Fe6CoSi7 (P4/mmm)

Fe6CoSi7 was built from Ru6CoSi7 (P4/mmm; itself made from RuSi by substitution) by replacing Ru by Ni, then replacing Ni by Fe.

How was it computed?
The geometry is from PBEsol (our DFT code, 420 eV cutoff) under symmetry constraints. Values from the hybrid HSE06 (our DFT code) and the machine-learned potential PET-OMat-S follow a separate relaxation.

Computing times, on virtual CPUs of a shared AMD EPYC server
Method | k-points | One run
PBEsol (our DFT code) | 12×12×2 | 84 s on 1 CPU
MS-PBEl (VASP) | 12×12×2 | not given
r2SCAN (VASP) | 12×12×2 | not given
HSE06 (our DFT code) | 11×11×2 | 70 s on 12 CPUs
PET-OMat-S | n/a | under 1 s on 1 CPU
One run is the wall time to compute the 14-atom cell from scratch, at fixed geometry with those k-points, plus any analysis of its bands, orbitals and charges, which differs between methods.

HSE06 tends to make a metal's bands too wide and its moments too large, so a GGA is often nearer to measurement. Bulk Fe6CoSi7 was computed with parallel spins. At its relaxed geometry under PBEsol, one antiparallel start ends within 15 meV per magnetic atom, so the true order is left open.

What does the calculation predict?
Formation energy (eV/atom): PBEsol gives −0.615, HSE06 gives −0.037, PET-OMat-S gives −0.478
Spin moment per atom (μB): PBEsol gives 0.05, HSE06 gives 0.07
Volume per atom (Å³): PBEsol gives 10.22, HSE06 gives 10.02, PET-OMat-S gives 10.51
Bulk modulus (GPa): PBEsol gives 251, PET-OMat-S gives 230

It has no band gap in PBEsol, and the states at the Fermi level are mainly Fe d. It has none in HSE06 either.

What is known of its stability?
At 0 K, PBEsol finds no imaginary vibration at the zone centre.

Where are the atoms?
The crystal is tetragonal (P4/mmm). Its primitive cell in extended XYZ format, in Å:
14
Lattice="0 0 2.7312 -2.7312 0 0 0 -19.1841 0" pbc="T T T"
Si -1.366 -12.325 1.366
Si -1.366 -15.059 1.366
Si -1.366 -17.799 1.366
Si -1.366 -1.385 1.366
Si -1.366 -4.125 1.366
Si -1.366 -6.859 1.366
Si -1.366 -9.592 1.366
Co 0 0 0
Fe 0 -10.957 0
Fe 0 -13.688 0
Fe 0 -16.426 0
Fe 0 -2.758 0
Fe 0 -5.496 0
Fe 0 -8.227 0